Relaxed structures: Hf2Cu

In Hf2Cu, one Hf atom in 18 was replaced by Sc or Mn. All runs used one cell of 27 atoms, in which the atoms and the lattice relaxed.

Sc substituting for Hf in Hf2Cu (I4/mmm), 1 in 18, relaxed in PBE (VASP):
{"group": "I4mm", "cell": {"a": 9.531, "c": 11.184}, "sites": [["Cu", "2a", 0, 0, 0.9986], ["Cu", "8c", 0.17, 0.17, 0.4998], ["Cu", "8d", 0, 0.3322, 0.0003], ["Hf", "2a", 0, 0, 0.3447], ["Hf", "8c", 0.1663, 0.1663, 0.1576], ["Hf", "8c", 0.1664, 0.1664, 0.8426], ["Hf", "8d", 0, 0.3331, 0.3439], ["Hf", "8d", 0, 0.3342, 0.6569], ["Sc", "2a", 0, 0, 0.6519]]}

Mn substituting for Hf in Hf2Cu (I4/mmm), 1 in 18, spin-polarized, relaxed in PBE (VASP):
{"group": "I4mm", "cell": {"a": 9.474, "c": 11.145}, "sites": [["Cu", "2a", 0, 0, 0.0007], ["Cu", "8c", 0.1604, 0.1604, 0.5025], ["Cu", "8d", 0, 0.3365, 0.0011], ["Hf", "2a", 0, 0, 0.3432], ["Hf", "8c", 0.1669, 0.1669, 0.1544], ["Hf", "8c", 0.1671, 0.1671, 0.8436], ["Hf", "8d", 0, 0.3295, 0.6545], ["Hf", "8d", 0, 0.3337, 0.3412], ["Mn", "2a", 0, 0, 0.6674]]}
